Computed properties of Ca3Au3PSb2 (P-6)

Ca3Au3PSb2 was modelled from Ca3Ag3PAs2 (P-6; itself made from CaAgAs by substitution) by replacing As by Sb, then replacing Ag by Au.

The geometry is from PBEsol (420 eV cutoff) under symmetry constraints. Values from the machine-learned potential PET-OMat-S and r2SCAN follow a separate relaxation.

Computing times, on virtual CPUs of a shared Intel Xeon (Granite Rapids) server
Method | k-points | One run
PBEsol | 5×5×8 | 37 s on 1 CPU
r2SCAN | 5×5×8 | 66 s on 1 CPU
PET-OMat-S | n/a | under 1 s on 1 CPU
One run is the wall time to compute the 9-atom cell from scratch, at fixed geometry with those k-points, plus any analysis of its bands, orbitals and charges, which differs between methods.

The density of states is a broadened average over interpolated bands, and can be 20% or more from the value at the Fermi level itself. The formation energy's elemental references include orthorhombic P.

The crystal is hexagonal (P-6). Its primitive cell in POSCAR format:
Ca3Au3PSb2
1.0
3.6444 -6.3123 0
3.6444 6.3123 0
0 0 4.2878
P Ca Sb Au
1 3 2 3
Direct
0 0 0
0.2387 0.3184 0.5
0.6816 0.9203 0.5
0.0797 0.7613 0.5
0.6667 0.3333 0.5
0.3333 0.6667 0
0.9262 0.3077 0
0.6923 0.6185 0
0.3815 0.0738 0

At 0 K, PET-OMat-S finds no imaginary vibration in a supercell of 18 atoms.

Method | Formation energy (eV/atom) | Volume per atom (Å³) | Bulk modulus (GPa) | Density of states within 0.4 eV of E_F (states/eV per atom)
PBEsol | −0.807 | 21.92 | n/a | 0.14
PET-OMat-S | −0.770 | 23.29 | 58 | n/a
r2SCAN | −0.871 | 22.71 | n/a | 0.11

It has no band gap in PBEsol.